Orthorhombic C5H3Br2N from first principles

This crystal was derived from C5H3I2N (Fmm2) by replacing I by Br.

Our DFT code relaxed the cell in r2SCAN+D3(BJ), with our DFT code's soft PAW datasets, plane waves to 620 eV, Gaussian smearing of 0.02 eV. That geometry also served for G0W0@r2SCAN (VASP). A copy was also relaxed with rVV10 (our DFT code).

Computing times, on virtual CPUs of a shared AMD EPYC server
Method | k-points | One run
r2SCAN+D3(BJ) (our DFT code) | 6×6×6 | 66 s on 1 CPU
rVV10 (our DFT code) | 6×6×6 | 55 s on 1 CPU
r2SCAN+rVV10 (our DFT code) | 6×6×6 | 50 s on 1 CPU
DD-PBE0 (VASP) | 3×3×3 | not given
HSE06+D3(BJ) (our DFT code) | 4×4×4 | 84 s on 2 CPUs
G0W0@r2SCAN (VASP) | 4×4×4 | not given
evGW@r2SCAN (VASP) | 2×2×2 | not given
G0W0+BSE (VASP) | 6×6×6 | not given
One run is the wall time to compute the 11-atom cell from scratch, at fixed geometry with those k-points, plus any analysis of its bands, orbitals and charges, which differs between methods. One run of DD-PBE0 (VASP) leaves out the run for its permittivity. Semilocal runs correct the energies, forces and stresses of HSE06+D3(BJ) (our DFT code) for a coarse k-mesh, and a single run's time leaves them out. The time of a method with +BSE in its name includes its semilocal bands and screening, but not the run whose gap it borrows.

The G0W0@r2SCAN gap is rough, as its basis and k-mesh aren't fully converged. The formation energy's elemental references include the Br2 molecule and diamond-cubic C.

Property | r2SCAN+D3(BJ) | G0W0@r2SCAN | rVV10
Band gap (eV) | 3.69 | 5.95 | 3.23
Formation energy (eV/atom) | −0.038 | n/a | −0.069
Volume per atom (Å³) | 14.39 | n/a | 14.12
Harmonic-mean hole mass (m_e) | 1.34 | n/a | 1.20

In r2SCAN+D3(BJ) the gap is indirect; the valence edge is mainly Br p and C p; the conduction edge is mainly C p and N p. evGW@r2SCAN tends to overestimate gaps. The self-consistent evGW@r2SCAN in the program VASP gives a band gap of 6.67 eV. BEEF-vdW in the program VASP disagrees on the volume per atom, giving 16.73 Å³. Local-orbital LDA in the program SIESTA disagrees on the volume per atom, giving 12.99 Å³. Excitons were added by the Bethe-Salpeter equation (G0W0+BSE, in VASP), on PBEsol bands moved rigidly to the gap of G0W0@r2SCAN. In tests, such excitons' binding energies lay up to 35% above those of published calculations. The ions are held still. In a polar crystal their screening weakens the real binding, at times severalfold if it is well under 1 eV. The equation's k-mesh and limited bands can put its refractive index 5% off, or 10% near the absorption edge. Too narrow a borrowed gap puts the excitons too low by as much, and an index too high. In G0W0+BSE, the lowest direct exciton's binding energy is 1.51 eV, the lowest bright exciton's energy is 4.86 eV and the mean refractive index at 589 nm is 1.85. The binding energy counts from the smallest direct gap, and that exciton is dark or weak.

At 0 K, r2SCAN+D3(BJ) finds almost no stiffness against one strain.

data_C5H3Br2N
_symmetry_space_group_name_H-M 'Fmm2'
_symmetry_Int_Tables_number 42
_cell_length_a 6.557
_cell_length_b 15.891
_cell_length_c 6.076
_cell_angle_alpha 90
_cell_angle_beta 90
_cell_angle_gamma 90
loop_
_atom_site_label
_atom_site_fract_x
_atom_site_fract_y
_atom_site_fract_z
H1 0 0.1354 0.3718
H2 0 0 0.1635
C1 0 0.4292 0.1839
C2 0 0.0757 0.4564
C3 0 0 0.3422
N1 0 0 0.7967
Br1 0 0.3282 0.3544